Relaxed structures: Ti3Nb3C2N4

One point defect at a time was put into Ti3Nb3C2N4: C vacancy (next to 4 Nb and 2 Ti); N vacancy (next to 5 Nb and 1 Ti). The perfect cell has 24 atoms. Its lattice was held, and the atoms relaxed.

Ti3Nb3C2N4 (Pm), relaxed in PBEsol (Quantum ESPRESSO):
{"group": "Pm", "cell": {"a": 4.324, "b": 4.318, "c": 6.853, "beta": 108.39}, "sites": [["C", "1a", 0.9972, 0, 0.9945], ["C", "1b", 0.1659, 0.5, 0.3318], ["N", "1a", 0.3331, 0, 0.6665], ["N", "1a", 0.6726, 0, 0.345], ["N", "1b", 0.4954, 0.5, 0.9909], ["N", "1b", 0.8361, 0.5, 0.6721], ["Nb", "1a", 0.1631, 0, 0.326], ["Nb", "1a", 0.4996, 0, 0.9992], ["Nb", "1b", 0.6678, 0.5, 0.3355], ["Ti", "1a", 0.8395, 0, 0.679], ["Ti", "1b", 0.3297, 0.5, 0.6594], ["Ti", "1b", 0, 0.5, 0.0001]]}

A neutral C vacancy (next to 4 Nb and 2 Ti) in Ti3Nb3C2N4 (Pm), 24-atom cell, relaxed in PBEsol (Quantum ESPRESSO):
23
Lattice="-4.3179 4.3244 0 4.3179 4.3244 0 0 -2.1622 -6.5031" pbc="T T T"
Ti -2.159 2.174 -6.457
C 0.007 2.162 -6.467
N -2.159 4.327 -6.471
N 2.159 4.321 -6.463
C -0.007 6.487 -6.467
Ti 2.159 2.15 -6.366
Ti -0.008 2.163 -4.389
N 2.159 2.171 -4.354
Ti 2.159 4.337 -4.404
Ti 0.008 6.487 -4.389
N -0.007 -0.001 -4.334
N -2.159 2.153 -4.35
Ti -2.159 4.311 -4.333
N 0.007 4.324 -4.334
Nb 2.159 2.14 -2.206
Nb -2.159 2.187 -2.169
N -0.002 2.162 -2.239
C -2.159 4.325 -2.162
N 0.002 6.486 -2.239
Nb 0.016 0 -2.133
Nb -0.016 4.324 -2.133
Nb 0.001 2.162 -0.014
Nb -0.001 6.486 -0.014

A neutral N vacancy (next to 5 Nb and 1 Ti) in Ti3Nb3C2N4 (Pm), 24-atom cell, relaxed in PBEsol (Quantum ESPRESSO):
23
Lattice="-4.3179 4.3244 0 4.3179 4.3244 0 0 -2.1622 -6.5031" pbc="T T T"
Nb 0 -0.001 -6.476
C 0 2.165 -6.478
Nb 0 4.325 -6.469
C 0 6.486 -6.472
N -2.164 4.324 -6.441
N 2.164 4.324 -6.441
N -2.158 2.162 -4.376
Ti 0 2.165 -4.394
N 2.158 2.162 -4.376
Ti 0 6.484 -4.412
N 0 -0.002 -4.341
Ti -2.148 4.323 -4.278
N 0 4.325 -4.343
Ti 2.148 4.323 -4.278
Nb 0 0.017 -2.154
Nb -2.141 2.162 -2.179
N 0 2.161 -2.207
Nb 2.141 2.162 -2.179
C -2.159 4.324 -2.162
Nb 0 4.307 -2.154
C 2.159 4.324 -2.162
Ti -2.16 4.325 -0.014
Ti 2.16 4.325 -0.014
